Computed properties of Ti4Al2CO (P-3m1)

This crystal was derived from Ti4Al2CN (P-3m1; itself made from Ti2AlN by substitution) by replacing N by O.

How was it computed?
We optimised the atoms and lattice with plane-wave PBEsol in VASP, keeping the symmetry. For comparison we relaxed it with the machine-learned potential MACE-MPA-0.

Computing times, on virtual CPUs of a shared server
Method | k-points | One run
PBEsol (VASP) | 15×15×3 | 4.7 min on 1 CPU
TPSS (VASP) | 15×15×3 | 43 min on 2 CPUs
MACE-MPA-0 | n/a | under 1 s on 1 CPU
One run is the wall time to compute the 8-atom cell from scratch, at fixed geometry with those k-points, plus any analysis of its bands, orbitals and charges, which differs between methods.

The density of states is a broadened average over interpolated bands, and can be 20% or more from the value at the Fermi level itself. The formation energy's elemental references include diamond-cubic C.

Where are the atoms?
data_Ti4Al2CO
_symmetry_space_group_name_H-M 'P-3m1'
_symmetry_Int_Tables_number 164
_cell_length_a 2.99
_cell_length_b 2.99
_cell_length_c 13.61
_cell_angle_alpha 90
_cell_angle_beta 90
_cell_angle_gamma 120
loop_
_atom_site_label
_atom_site_fract_x
_atom_site_fract_y
_atom_site_fract_z
C1 0 0 0
O1 0 0 0.5
Al1 0.6667 0.3333 0.2518
Ti1 0.3333 0.6667 0.0848
Ti2 0.3333 0.6667 0.4116

What is known of its stability?
At 0 K, MACE-MPA-0 finds no imaginary vibration in a supercell of 32 atoms.

What does the calculation predict?
Method | Formation energy (eV/atom) | Volume per atom (Å³) | Bulk modulus (GPa) | Density of states at E_F (states/eV per atom)
PBEsol | −1.162 | 13.17 | n/a | 0.39
MACE-MPA-0 | −1.111 | 13.41 | 156 | n/a

It has no band gap in PBEsol, and the states at the Fermi level are mainly Ti d.